Ag4TeSe5 (I4/m)

The starting structure is a calculated one from the Alexandria database (agm003659715).

The geometry is from r2SCAN (VASP, 500 eV cutoff) under symmetry constraints. Single-point runs followed with the hybrid HSE06 (VASP). Values from PBEsol (VASP) and the machine-learned potential MACE-MPA-0 follow a separate relaxation.

Computing times, on virtual CPUs of a shared Intel Xeon server
Method | k-points | One run
r2SCAN (VASP) | 7×7×7 | not given
PBEsol (VASP) | 7×7×7 | not given
r2SCAN+D3(BJ) (GPAW) | 7×7×7 | 7.4 min on 8 CPUs
HSE06 (VASP) | 6×6×6 | not given
MACE-MPA-0 | n/a | under 1 s on 1 CPU
One run is the wall time to compute the 10-atom cell from scratch, at fixed geometry with those k-points, plus any analysis of its bands, orbitals and charges, which differs between methods. HSE06 (VASP) takes its exact exchange from every second k-point along each axis.

Optical values are for the mean permittivity over polarisations, from direct transitions, broadened by 0.1 eV or more, and lack excitons, local fields and phonons. They have a k-mesh of their own (10×10×10), which can leave them a few per cent off. Free electrons have Gaussian fillings of 0.2 eV here, and an assumed damping of 0.1 eV. In tests on known metals, the reflectance of orange or red light was typically 5 points off, but up to 30 in coloured ones such as copper and gold. In tests on known crystals, the index and extinction at 193 nm were typically 0.1 off, and at times 0.6. HSE06 tends to make a metal's bands too wide and its moments too large, so a GGA is often nearer to measurement. The density of states is a broadened average over interpolated bands, and can be 20% or more from the value at the Fermi level itself.

The crystal is tetragonal (I4/m). Its primitive cell in extended XYZ format, in Å:
10
Lattice="-4.4282 4.4282 2.7859 4.4282 -4.4282 2.7859 4.4282 4.4282 -2.7859" pbc="T T T"
Se 0 0 2.786
Se 6.189 0.802 0
Se -1.761 3.626 2.786
Se 0.802 2.667 0
Se 3.626 1.761 2.786
Ag 3.503 1.799 0
Ag 0.925 2.629 2.786
Ag 1.799 5.353 0
Ag 2.629 -0.925 2.786
Te 0 0 0

Property | Method and value
Formation energy (eV/atom) | r2SCAN gives −0.077, PBEsol gives −0.052, MACE-MPA-0 gives −0.054
Volume per atom (Å³) | r2SCAN gives 21.85, PBEsol gives 20.90, MACE-MPA-0 gives 22.45
Reflectance at 589 nm (%) | r2SCAN gives 53.2, PBEsol gives 63.4
Refractive index at 589 nm | r2SCAN gives 2.93, PBEsol gives 2.52
Extinction coefficient at 193 nm | r2SCAN gives 1.59, PBEsol gives 1.61
Bulk modulus (GPa) | MACE-MPA-0 gives 49
Density of states at E_F (states/eV per atom) | r2SCAN gives 0.51, HSE06 gives 0.43, PBEsol gives 0.47

It has no band gap in r2SCAN, and the states at the Fermi level are mainly Se p and Ag d. It has none in HSE06 either.

At 0 K, MACE-MPA-0 finds a vibration that is very soft or unstable.